Relaxed structures: Ga8Te2Se3S3

One point defect at a time was put into Ga8Te2Se3S3: Ga vacancy (site 5 of 8); Te vacancy (site 2 of 2). The perfect cell has 32 atoms. Its lattice was held, and the atoms relaxed.

Ga8Te2Se3S3 (P1), relaxed in r2SCAN+D3(BJ) (VASP):
32
Lattice="-1.2774 3.7776 6.405 1.2774 3.7776 -6.405 -15.0763 -1.8888 -6.2848" pbc="T T T"
Ga -13.151 3.764 -9.245
Se -12.271 1.875 -7.915
Ga -8.152 1.901 -7.137
Ga -5.774 1.902 -6.68
Ga 0.159 3.763 -6.564
S -9.335 3.79 -6.3
Ga -13.804 1.877 -5.963
Ga -13.804 5.654 -5.963
Te -4.599 3.791 -5.361
S -13.036 -0.013 -4.745
S -13.036 3.765 -4.745
Ga -8.772 0.013 -4.009
Ga -8.772 3.791 -4.009
Ga -6.406 0.018 -3.511
Ga -6.406 3.796 -3.511
Ga -0.459 1.873 -3.441
Ga -0.459 5.651 -3.441
Se -10.103 1.902 -3.128
Se -10.103 5.68 -3.128
Ga -14.428 3.764 -2.84
Se -1.787 3.762 -2.552
Te -5.281 1.906 -2.156
Te -5.281 5.684 -2.156
Se -13.549 1.875 -1.51
Ga -9.429 1.901 -0.732
Ga -7.051 1.902 -0.275
Ga -1.118 3.763 -0.159
S -10.613 3.79 0.105
S -2.305 1.874 0.672
S -2.305 5.651 0.672
Te -5.876 3.791 1.044
Se -3.065 3.762 3.853

Ga8Te2Se3S3 (P1), relaxed in rev-vdW-DF2 (VASP):
32
Lattice="-1.2889 3.8129 6.4615 1.2889 3.8129 -6.4615 -15.02 -1.9065 -6.302" pbc="T T T"
Se -12.182 1.901 -7.947
Ga -8.122 1.912 -7.178
Ga -5.723 1.912 -6.715
Ga 0.153 3.808 -6.623
S -9.327 3.819 -6.334
Ga -13.746 1.902 -5.984
Ga -13.746 5.715 -5.984
Te -4.527 3.82 -5.385
S -12.961 -0.006 -4.752
S -12.961 3.807 -4.752
Ga -8.746 0.004 -4.022
Ga -8.746 3.817 -4.022
Ga -6.358 0.005 -3.519
Ga -0.466 1.901 -3.473
Ga -6.358 3.818 -3.519
Se -10.105 1.911 -3.138
Se -10.105 5.724 -3.138
Ga -14.371 -0.005 -2.831
Ga -14.371 3.808 -2.831
Se -1.823 3.806 -2.581
Te -5.218 1.912 -2.149
Te -5.218 5.725 -2.149
Se -13.471 1.901 -1.486
Ga -9.411 1.912 -0.716
Ga -7.012 1.912 -0.253
Ga -1.136 3.808 -0.162
S -10.615 3.819 0.127
S -2.342 1.9 0.676
S -2.342 5.713 0.676
Te -5.816 3.82 1.076
Ga -1.755 1.901 2.989
Se -3.112 3.806 3.881

A neutral Ga vacancy (site 5 of 8) in Ga8Te2Se3S3 (P1), 32-atom cell, relaxed in r2SCAN+D3(BJ) (VASP):
31
Lattice="-1.2774 3.7776 6.405 1.2774 3.7776 -6.405 -15.0763 -1.8888 -6.2848" pbc="T T T"
Ga -13.231 3.561 -9.18
Se -12.589 1.558 -7.87
Ga -8.081 1.884 -7.162
Ga -5.688 1.909 -6.722
S -9.244 3.774 -6.304
Ga -14.108 1.747 -5.89
Ga -13.943 5.521 -5.764
Te -4.509 3.795 -5.378
S -13.116 -0.092 -4.669
S -13.431 3.556 -4.487
Ga -8.728 0.002 -4.013
Ga -8.713 3.784 -4.004
Ga -6.351 0.001 -3.514
Ga -6.332 3.805 -3.517
Se -10.058 1.896 -3.143
Se -10.068 5.669 -3.144
Se -1.81 3.999 -2.706
Ga -14.768 3.312 -2.562
Te -5.169 1.901 -2.179
Te -5.132 5.686 -2.173
Se -13.601 1.565 -1.281
Ga -9.366 1.895 -0.755
Ga -6.976 1.905 -0.301
Ga -1.353 4.038 -0.338
Ga -1.158 0.118 -0.218
S -10.539 3.782 0.093
S -2.425 5.914 0.4
S -2.332 2.034 0.597
Te -5.79 3.8 1.036
Ga -1.754 2.021 2.895
Se -2.084 4.433 3.686

A neutral Ga vacancy (site 5 of 8) in Ga8Te2Se3S3 (P1), 32-atom cell, relaxed in rev-vdW-DF2 (VASP):
31
Lattice="-1.2889 3.8129 6.4615 1.2889 3.8129 -6.4615 -15.02 -1.9065 -6.302" pbc="T T T"
Ga -13.176 3.589 -9.237
Se -12.501 1.571 -7.905
Ga -8.049 1.908 -7.204
Ga -5.629 1.933 -6.766
S -9.232 3.815 -6.336
Ga -14.051 1.759 -5.909
Ga -13.884 5.57 -5.785
Te -4.434 3.834 -5.396
S -13.039 -0.098 -4.677
S -13.349 3.586 -4.492
Ga -8.711 0.005 -4.023
Ga -8.69 3.827 -4.012
Ga -6.308 -0.002 -3.517
Ga -6.286 3.857 -3.523
Se -10.08 5.726 -3.151
Se -10.062 1.92 -3.149
Se -1.836 4.005 -2.739
Ga -14.716 3.344 -2.556
Te -5.106 1.922 -2.173
Te -5.039 5.743 -2.161
Se -13.532 1.578 -1.267
Ga -9.346 1.922 -0.735
Ga -6.933 1.93 -0.275
Ga -1.373 4.064 -0.341
Ga -1.177 0.111 -0.228
S -10.543 3.825 0.117
S -2.462 5.958 0.412
S -2.381 2.04 0.594
Te -5.726 3.842 1.078
Ga -1.788 2.037 2.915
Se -2.133 4.484 3.701

A neutral Te vacancy (site 2 of 2) in Ga8Te2Se3S3 (P1), 32-atom cell, relaxed in r2SCAN+D3(BJ) (VASP):
31
Lattice="-1.2774 3.7776 6.405 1.2774 3.7776 -6.405 -15.0763 -1.8888 -6.2848" pbc="T T T"
Ga -13.192 3.771 -9.223
Se -12.317 1.876 -7.895
Ga -8.084 1.897 -7.224
Ga -5.623 1.898 -7.009
Ga 0.112 3.766 -6.54
S -9.233 3.779 -6.307
Ga -13.858 1.877 -5.948
Ga -13.849 5.654 -5.949
Te -4.603 3.775 -5.387
S -13.084 -0.008 -4.729
S -13.092 3.763 -4.724
Ga -8.727 -0.05 -3.998
Ga -8.72 3.849 -3.997
Ga -6.352 -0.264 -3.377
Ga -0.53 1.878 -3.414
Ga -6.349 4.084 -3.365
Ga -0.501 5.657 -3.415
Se -10.002 1.9 -3.153
Se -10.179 5.676 -3.174
Ga -14.487 3.767 -2.818
Se -1.848 3.781 -2.526
Te -5.28 1.903 -2.213
Se -13.583 1.882 -1.492
Ga -9.362 1.897 -0.754
Ga -6.996 1.899 -0.304
Ga -1.172 3.765 -0.134
S -10.512 3.793 0.097
S -2.349 1.875 0.698
S -2.357 5.656 0.691
Te -5.876 3.802 1.016
Se -3.128 3.753 3.88

A neutral Te vacancy (site 2 of 2) in Ga8Te2Se3S3 (P1), 32-atom cell, relaxed in rev-vdW-DF2 (VASP):
31
Lattice="-1.2889 3.8129 6.4615 1.2889 3.8129 -6.4615 -15.02 -1.9065 -6.302" pbc="T T T"
Ga -13.114 3.81 -9.274
Se -12.22 1.896 -7.931
Ga -8.055 1.912 -7.257
Ga -5.562 1.911 -7.066
Ga 0.118 3.808 -6.605
S -9.235 3.813 -6.337
Ga -13.788 1.902 -5.97
Ga -13.776 5.715 -5.97
Te -4.533 3.8 -5.407
S -12.997 -0.001 -4.737
S -13.011 3.803 -4.729
Ga -8.715 -0.053 -4.006
Ga -8.713 3.879 -4.006
Ga -0.538 1.898 -3.45
Ga -0.5 5.715 -3.453
Ga -6.312 -0.267 -3.382
Ga -6.311 4.101 -3.376
Se -10.19 5.726 -3.178
Se -10.015 1.914 -3.15
Ga -14.428 3.805 -2.808
Se -1.878 3.824 -2.557
Te -5.219 1.914 -2.2
Se -13.494 1.904 -1.471
Ga -9.349 1.912 -0.725
Ga -6.96 1.911 -0.273
Ga -1.178 3.806 -0.143
S -10.523 3.824 0.124
S -2.376 1.897 0.696
S -2.383 5.715 0.687
Te -5.82 3.837 1.053
Se -3.17 3.787 3.906
